Computed properties of Ba5SrLa2Zn8 (I4/mmm)

This crystal was built from Sr3LaIn4 (P4/mmm) by replacing 83.3% of the Sr by Ba in an ordered pattern, then replacing In by Zn.

Method
We optimised the atoms and lattice with plane-wave r2SCAN, keeping the symmetry. For comparison we relaxed it with the hybrid HSE06 and PBEsol.

Computing times, on virtual CPUs of a shared AMD EPYC server
Method | k-points | One run
r2SCAN | 5×5×5 | 1.8 min on 1 CPU
PBEsol | 5×5×5 | 62 s on 1 CPU
r2SCAN+SOC | 5×5×5 | 2.1 min on 4 CPUs
HSE06 | 5×5×5 | 61 s on 16 CPUs
HSE12 | 5×5×5 | 46 s on 16 CPUs
One run is the wall time to compute the 16-atom cell from scratch, at fixed geometry with those k-points, plus any analysis of its bands, orbitals and charges, which differs between methods.

HSE06 tends to make a metal's bands too wide and its moments too large, so a GGA is often nearer to measurement. The density of states is a broadened average over interpolated bands, and can be 20% or more from the value at the Fermi level itself.

Structure
The crystal is tetragonal (I4/mmm). Its primitive cell in POSCAR format:
Ba5SrLa2Zn8
1.0
0 0 -5.6033
0 -5.6033 0
-15.9074 2.8016 2.8016
Sr Ba Zn La
1 5 8 2
Direct
0 0 0
0.5 0.5 0
0.1278 0.1278 0.2556
0.6291 0.6291 0.2582
0.3709 0.3709 0.7418
0.8722 0.8722 0.7444
0.0604 0.5604 0.1208
0.5604 0.0604 0.1208
0.4396 0.9396 0.8792
0.9396 0.4396 0.8792
0.2002 0.7002 0.4004
0.7002 0.2002 0.4004
0.2998 0.7998 0.5996
0.7998 0.2998 0.5996
0.2499 0.2499 0.4998
0.7501 0.7501 0.5002

Properties
Property | r2SCAN | HSE06 | PBEsol
Formation energy (eV/atom) | −0.196 | −0.185 | −0.161
Volume per atom (Å³) | 31.21 | 32.14 | 29.42
Density of states within 0.4 eV of E_F (states/eV per atom) | 0.81 | 0.73 | 0.82
Highest phonon at Γ (cm⁻¹) | n/a | n/a | 124

It has no band gap in r2SCAN, and the states at the Fermi level are mainly La d, Zn p and Ba d. It has none in HSE06 or HSE12 either.

Stability
At 0 K, PBEsol finds a vibration that is very soft or unstable.